Relaxed structures: AuSn4

Films of AuSn4 with (010) faces were cut to different thicknesses. Each has the bulk's composition, and bare surfaces. The in-plane lattice was held at the bulk's, and all atoms relaxed.

AuSn4 (Ccce), relaxed in r2SCAN+D3(BJ)+SOC:
{"group": "Ccce", "origin": 2, "cell": {"a": 6.536, "b": 11.795, "c": 6.445}, "sites": [["Au", "4b", 0, 0.25, 0.75], ["Sn", "16i", 0.1651, 0.1189, 0.0853]]}

The (010) surface of AuSn4 (Ccce), 5.9 Å film, relaxed in r2SCAN+D3(BJ)+SOC:
10
Lattice="6.4458 0 0 0 6.536 0 0 0 16.0704" pbc="T T F"
Sn 1.027 1.07 6.596
Sn 4.25 2.198 6.596
Sn 2.196 4.338 6.596
Sn 5.419 5.466 6.596
Au 3.223 0 8.035
Au 0 3.268 8.035
Sn 5.419 1.07 9.474
Sn 2.196 2.198 9.474
Sn 4.25 4.338 9.474
Sn 1.027 5.466 9.474

The (010) surface of AuSn4 (Ccce), 11.7 Å film, relaxed in r2SCAN:
20
Lattice="6.4873 0 0 0 6.5861 0 0 0 21.9438" pbc="T T F"
Sn 1.071 1.098 6.562
Sn 4.315 2.195 6.562
Sn 2.172 4.391 6.562
Sn 5.416 5.488 6.562
Au 3.244 0 8.17
Au 0 3.293 8.17
Sn 5.453 1.069 9.536
Sn 2.209 2.224 9.536
Sn 4.278 4.362 9.536
Sn 1.034 5.518 9.536
Sn 2.209 1.069 12.408
Sn 5.453 2.224 12.408
Sn 1.034 4.362 12.408
Sn 4.278 5.518 12.408
Au 0 0 13.774
Au 3.244 3.293 13.774
Sn 4.315 1.098 15.382
Sn 1.071 2.195 15.382
Sn 5.416 4.391 15.382
Sn 2.172 5.488 15.382

The (010) surface of AuSn4 (Ccce), 11.7 Å film, relaxed in PBEsol:
20
Lattice="6.4487 0 0 0 6.5587 0 0 0 21.9438" pbc="T T F"
Sn 1.064 1.1 6.605
Sn 4.288 2.179 6.605
Sn 2.161 4.38 6.605
Sn 5.385 5.459 6.605
Au 3.224 0 8.183
Au 0 3.279 8.183
Sn 5.409 1.057 9.56
Sn 2.185 2.222 9.56
Sn 4.264 4.336 9.56
Sn 1.039 5.502 9.56
Sn 2.185 1.057 12.383
Sn 5.409 2.222 12.383
Sn 1.039 4.336 12.383
Sn 4.264 5.502 12.383
Au 0 0 13.76
Au 3.224 3.279 13.76
Sn 4.288 1.1 15.339
Sn 1.064 2.179 15.339
Sn 5.385 4.38 15.339
Sn 2.161 5.459 15.339

The (010) surface of AuSn4 (Ccce), 11.7 Å film, relaxed in r2SCAN+D3(BJ)+SOC:
20
Lattice="6.4458 0 0 0 6.536 0 0 0 21.9438" pbc="T T F"
Sn 1.075 1.094 6.564
Sn 4.298 2.174 6.564
Sn 2.148 4.362 6.564
Sn 5.371 5.442 6.564
Au 3.223 0 8.194
Au 0 3.268 8.194
Sn 5.416 1.057 9.557
Sn 2.194 2.211 9.557
Sn 4.252 4.325 9.557
Sn 1.029 5.479 9.557
Sn 2.194 1.057 12.387
Sn 5.416 2.211 12.387
Sn 1.029 4.325 12.387
Sn 4.252 5.479 12.387
Au 0 0 13.75
Au 3.223 3.268 13.75
Sn 4.298 1.094 15.38
Sn 1.075 2.174 15.38
Sn 5.371 4.362 15.38
Sn 2.148 5.442 15.38

The (010) surface of AuSn4 (Ccce), 17.6 Å film, relaxed in r2SCAN+D3(BJ)+SOC:
30
Lattice="6.4458 0 0 0 6.536 0 0 0 27.8171" pbc="T T F"
Sn 1.063 1.09 6.55
Sn 4.286 2.178 6.55
Sn 2.16 4.358 6.55
Sn 5.383 5.446 6.55
Au 3.223 0 8.16
Au 0 3.268 8.16
Sn 5.411 1.048 9.547
Sn 2.188 2.22 9.547
Sn 4.258 4.316 9.547
Sn 1.035 5.488 9.547
Sn 2.166 1.08 12.379
Sn 5.389 2.188 12.379
Sn 1.057 4.348 12.379
Sn 4.28 5.456 12.379
Au 0 0 13.909
Au 3.223 3.268 13.909
Sn 4.28 1.08 15.438
Sn 1.057 2.188 15.438
Sn 5.389 4.348 15.438
Sn 2.166 5.456 15.438
Sn 1.035 1.048 18.271
Sn 4.258 2.22 18.271
Sn 2.188 4.316 18.271
Sn 5.411 5.488 18.271
Au 3.223 0 19.657
Au 0 3.268 19.657
Sn 5.383 1.09 21.267
Sn 2.16 2.178 21.267
Sn 4.286 4.358 21.267
Sn 1.063 5.446 21.267
